Crystal record: RhCo3Ir5 (Imm2)

RhCo3Ir5 was built from RhCo8 (I4/mmm) by replacing 62.5% of the Co by Ir in an ordered pattern.

How was it computed?
Structure relaxed by PBEsol in the program VASP. Also run on that structure: r2SCAN (VASP) and v2-sregTM (VASP). Relaxed separately: the machine-learned potential MACE-MPA-0.

Computing times, on virtual CPUs of a shared Intel Xeon server
Method | k-points | One run
PBEsol (VASP) | 10×10×10 | not given
r2SCAN (VASP) | 10×10×10 | not given
v2-sregTM (VASP) | 10×10×10 | not given
MACE-MPA-0 | n/a | under 1 s on 1 CPU
PBEsol+DMFT (w2dynamics) | 10×10×10 | 15 min on 16 CPUs
One run is the wall time to compute the 9-atom cell from scratch, at fixed geometry with those k-points, plus any analysis of its bands, orbitals and charges, which differs between methods. DMFT's k-points and times are for primitive cells, which can have fewer atoms, and one run covers its bands and all the iterations of its loop.

v2-sregTM is a simplified and regularised form of Tao and Mo's meta-GGA. The density of states is a broadened average over interpolated bands, and can be 20% or more from the value at the Fermi level itself. The spins were started parallel, and another order may lie lower.

What does the calculation predict?
Property | Method and value
Formation energy (eV/atom) | MACE-MPA-0 gives 0.036
Spin moment per atom (μB) | r2SCAN gives 0.66, v2-sregTM gives 0.46
Volume per atom (Å³) | MACE-MPA-0 gives 13.44
Bulk modulus (GPa) | MACE-MPA-0 gives 299
Density of states within 0.4 eV of E_F (states/eV per atom) | r2SCAN gives 1.13, v2-sregTM gives 1.22

Dynamical mean-field theory (PBEsol+DMFT in w2dynamics; U = 7.3 eV and J = 0.88 eV on Co d; U = 4.5 eV and J = 0.67 eV on Rh d) describes the paramagnet at 600 K. Such results depend on U and J. The paramagnet is a Fermi liquid. It has a mass enhancement of 1.3 and no large unscreened d moment.

What is known of its stability?
At 0 K, MACE-MPA-0 finds no imaginary vibration in a supercell of 72 atoms. In PBEsol it is unstable against its elements.

Where are the atoms?
The crystal is orthorhombic (Imm2). Its primitive cell in extended XYZ format, in Å:
9
Lattice="-3.9106 3.9562 1.8606 3.9106 -3.9562 1.8606 3.9106 3.9562 -1.8606" pbc="T T T"
Ir 2.605 2.602 0
Ir 1.331 1.312 1.861
Ir 1.331 -1.312 1.861
Ir -1.306 1.354 1.861
Ir 5.136 0 0
Co 2.601 0 0
Co 0.015 2.631 0
Co 0.015 5.281 0
Rh 0.003 0 0